Relaxed structures: CoNiGe2Si2

In CoNiGe2Si2, one Co atom in 4 was replaced by Al or Pd. All runs used one cell of 24 atoms, in which the atoms and the lattice relaxed.

CoNiGe2Si2 (R3m), relaxed in PBEsol (GPAW):
{"group": "R3m", "cell": {"a": 3.88, "c": 19.024}, "sites": [["Co", "3a", 0, 0, 0.0001], ["Ge", "3a", 0, 0, 0.3736], ["Ge", "3a", 0, 0, 0.8764], ["Ni", "3a", 0, 0, 0.4998], ["Si", "3a", 0, 0, 0.1229], ["Si", "3a", 0, 0, 0.6271]]}

CoNiGe2Si2 (R3m), relaxed in RPBE (VASP):
{"group": "R3m", "cell": {"a": 3.95, "c": 19.374}, "sites": [["Co", "3a", 0, 0, 0.9998], ["Ge", "3a", 0, 0, 0.1234], ["Ge", "3a", 0, 0, 0.6265], ["Ni", "3a", 0, 0, 0.5002], ["Si", "3a", 0, 0, 0.3728], ["Si", "3a", 0, 0, 0.8773]]}

CoNiGe2Si2 (R3m), relaxed in r2SCAN (VASP):
{"group": "R3m", "cell": {"a": 3.874, "c": 19.01}, "sites": [["Co", "3a", 0, 0, 0.0001], ["Ge", "3a", 0, 0, 0.3736], ["Ge", "3a", 0, 0, 0.8765], ["Ni", "3a", 0, 0, 0.4998], ["Si", "3a", 0, 0, 0.1228], ["Si", "3a", 0, 0, 0.6271]]}

Al substituting for Co in CoNiGe2Si2 (R3m), 1 in 4, relaxed in PBEsol (GPAW):
{"group": "R3m", "cell": {"a": 7.875, "c": 19.34}, "sites": [["Al", "3a", 0, 0, 0.0007], ["Co", "9b", 0.1673, 0.3345, 0.3334], ["Ge", "3a", 0, 0, 0.1309], ["Ge", "3a", 0, 0, 0.6241], ["Ge", "9b", 0.0047, 0.5023, 0.1238], ["Ge", "9b", 0.1747, 0.3495, 0.9573], ["Ni", "3a", 0, 0, 0.5001], ["Ni", "9b", 0.0016, 0.5008, 0.4998], ["Si", "3a", 0, 0, 0.3743], ["Si", "3a", 0, 0, 0.8688], ["Si", "9b", 0.0222, 0.5111, 0.3759], ["Si", "9b", 0.1684, 0.3367, 0.2102]]}

Al substituting for Co in CoNiGe2Si2 (R3m), 1 in 4, relaxed in RPBE (VASP):
{"group": "R3m", "cell": {"a": 8.026, "c": 19.685}, "sites": [["Al", "3a", 0, 0, 0.0008], ["Co", "9b", 0.1675, 0.3349, 0.3333], ["Ge", "3a", 0, 0, 0.131], ["Ge", "3a", 0, 0, 0.6243], ["Ge", "9b", 0.0042, 0.5021, 0.1236], ["Ge", "9b", 0.1748, 0.3496, 0.9576], ["Ni", "3a", 0, 0, 0.5001], ["Ni", "9b", 0.002, 0.501, 0.4998], ["Si", "3a", 0, 0, 0.3741], ["Si", "3a", 0, 0, 0.869], ["Si", "9b", 0.0218, 0.5109, 0.3755], ["Si", "9b", 0.1683, 0.3365, 0.2103]]}

Pd substituting for Co in CoNiGe2Si2 (R3m), 1 in 4, relaxed in PBEsol (GPAW):
{"group": "R3m", "cell": {"a": 7.842, "c": 19.214}, "sites": [["Co", "9b", 0.0009, 0.5005, 0], ["Ge", "3a", 0, 0, 0.3747], ["Ge", "3a", 0, 0, 0.8706], ["Ge", "9b", 0.0139, 0.5069, 0.3754], ["Ge", "9b", 0.1679, 0.3359, 0.2096], ["Ni", "3a", 0, 0, 0.4999], ["Ni", "9b", 0.1673, 0.3346, 0.8334], ["Pd", "3a", 0, 0, 0.9998], ["Si", "3a", 0, 0, 0.1284], ["Si", "3a", 0, 0, 0.6261], ["Si", "9b", 0.0027, 0.5013, 0.1231], ["Si", "9b", 0.1739, 0.3479, 0.9586]]}

Pd substituting for Co in CoNiGe2Si2 (R3m), 1 in 4, relaxed in RPBE (VASP):
{"group": "R3m", "cell": {"a": 7.991, "c": 19.575}, "sites": [["Co", "9b", 0.0011, 0.5006, 0], ["Ge", "3a", 0, 0, 0.3744], ["Ge", "3a", 0, 0, 0.8706], ["Ge", "9b", 0.0142, 0.5071, 0.3753], ["Ge", "9b", 0.1678, 0.3356, 0.2098], ["Ni", "3a", 0, 0, 0.4998], ["Ni", "9b", 0.1674, 0.3348, 0.8334], ["Pd", "3a", 0, 0, 0.9998], ["Si", "3a", 0, 0, 0.1284], ["Si", "3a", 0, 0, 0.6262], ["Si", "9b", 0.0025, 0.5013, 0.1229], ["Si", "9b", 0.174, 0.348, 0.9588]]}

Pd substituting for Co in CoNiGe2Si2 (R3m), 1 in 4, relaxed in r2SCAN (VASP):
{"group": "R3m", "cell": {"a": 7.833, "c": 19.201}, "sites": [["Co", "9b", 0.1672, 0.3343, 0.3333], ["Ge", "3a", 0, 0, 0.1296], ["Ge", "3a", 0, 0, 0.6253], ["Ge", "9b", 0.0025, 0.5012, 0.1236], ["Ge", "9b", 0.174, 0.348, 0.9579], ["Ni", "3a", 0, 0, 0.5001], ["Ni", "9b", 0.0013, 0.5007, 0.4999], ["Pd", "3a", 0, 0, 0.0002], ["Si", "3a", 0, 0, 0.374], ["Si", "3a", 0, 0, 0.8715], ["Si", "9b", 0.0151, 0.5075, 0.3747], ["Si", "9b", 0.1681, 0.3362, 0.2103]]}
